Relaxed structures: HfSiO4

Films of HfSiO4 with (010) faces were cut to different thicknesses. Each has the bulk's composition, and bare surfaces. Indices refer to the conventional cell of the ordered crystal (Cmmm). The in-plane lattice was held at the bulk's, and all atoms relaxed.

The (010) surface of HfSiO4 (Cmmm), 6.6 Å film, relaxed in PBE (Quantum ESPRESSO):
12
Lattice="6.3774 0 0 0 2.9805 0 0 0 18.6271" pbc="T T F"
O 3.189 0 6.361
Si 3.189 1.49 7.252
O 1.358 1.49 7.484
O 5.019 1.49 7.484
Hf 0 0 7.933
O 3.189 0 8.764
O 0 0 9.863
Hf 3.189 0 10.694
O 1.83 1.49 11.144
O 4.547 1.49 11.144
Si 0 1.49 11.375
O 0 0 12.266

The (010) surface of HfSiO4 (Cmmm), 9.8 Å film, relaxed in PBE (Quantum ESPRESSO):
18
Lattice="6.3774 0 0 0 2.9805 0 0 0 21.9086" pbc="T T F"
O 3.189 0 6.472
Si 3.189 1.49 7.415
O 1.335 1.49 7.484
O 5.043 1.49 7.484
Hf 0 0 7.809
O 3.189 0 8.853
O 0 0 9.793
Hf 3.189 0 10.954
Si 0 1.49 10.954
O 1.736 1.49 10.954
O 4.642 1.49 10.954
O 0 0 12.116
O 3.189 0 13.056
Hf 0 0 14.099
O 1.335 1.49 14.424
O 5.043 1.49 14.424
Si 3.189 1.49 14.494
O 3.189 0 15.437

The (010) surface of HfSiO4 (Cmmm), 13.1 Å film, relaxed in PBE (Quantum ESPRESSO):
24
Lattice="6.3774 0 0 0 2.9805 0 0 0 25.1902" pbc="T T F"
O 3.189 0 6.371
Si 3.189 1.49 7.29
O 1.341 1.49 7.452
O 5.036 1.49 7.452
Hf 0 0 7.856
O 3.189 0 8.757
O 0 0 9.82
Hf 3.189 0 10.761
O 1.769 1.49 10.961
O 4.608 1.49 10.961
Si 0 1.49 11.113
O 0 0 12.176
O 3.189 0 13.014
Si 3.189 1.49 14.078
O 1.419 1.49 14.229
O 4.958 1.49 14.229
Hf 0 0 14.429
O 3.189 0 15.37
O 0 0 16.434
Hf 3.189 0 17.334
O 1.848 1.49 17.738
O 4.53 1.49 17.738
Si 0 1.49 17.901
O 0 0 18.819
